Computed properties of LaAgPt2Zn2 (Cccm)

This crystal was modelled from LaAg3Al2 (P6/mmm) by replacing 66.7% of the Ag by Pt in an ordered pattern, then replacing Al by Zn.

r2SCAN: meta-GGA DFT, gave the structure
PBEsol: plane-wave DFT, relaxed for itself
PET-OMAD-S: machine-learned potential, relaxed for itself

Computing times, on virtual CPUs of a shared AMD EPYC server
Method | k-points | One run
r2SCAN | 6×6×4 | 82 s on 1 CPU
PBEsol | 6×6×4 | 59 s on 1 CPU
r2SCAN+SOC | 6×6×4 | 2.8 min on 4 CPUs
PET-OMAD-S | n/a | 1 s on 1 CPU
One run is the wall time to compute the 12-atom cell from scratch, at fixed geometry with those k-points, plus any analysis of its bands, orbitals and charges, which differs between methods.

The density of states is a broadened average over interpolated bands, and can be 20% or more from the value at the Fermi level itself.

The crystal is orthorhombic (Cccm). Its primitive cell in fractional coordinates:
a, b, c = 5.564, 5.614, 8.17 Å; α, β, γ = 90°, 90°, 119.71°
Zn 0.3366 0.6732 0
Zn 0.3366 0.6732 0.5
Zn 0.6634 0.3268 0
Zn 0.6634 0.3268 0.5
Pt 0.5 0 0.25
Pt 0.5 0 0.75
Pt 0.5 0.5 0.75
Pt 0 0.5 0.25
Ag 0.5 0.5 0.25
Ag 0 0.5 0.75
La 0 0 0
La 0 0 0.5

At 0 K, r2SCAN finds a vibration that is very soft or unstable.

Property | r2SCAN | PBEsol | PET-OMAD-S
Formation energy (eV/atom) | −0.681 | −0.614 | −0.607
Volume per atom (Å³) | 18.47 | 18.05 | 18.13
Bulk modulus (GPa) | n/a | 135 | 126
Density of states within 0.4 eV of E_F (states/eV per atom) | 0.42 | 0.43 | n/a
Shear modulus (GPa) | n/a | 59 | 48
Debye temperature from elasticity (K) | n/a | 285 | 256
Highest phonon at Γ (cm⁻¹) | 259 | n/a | 262

It has no band gap in r2SCAN.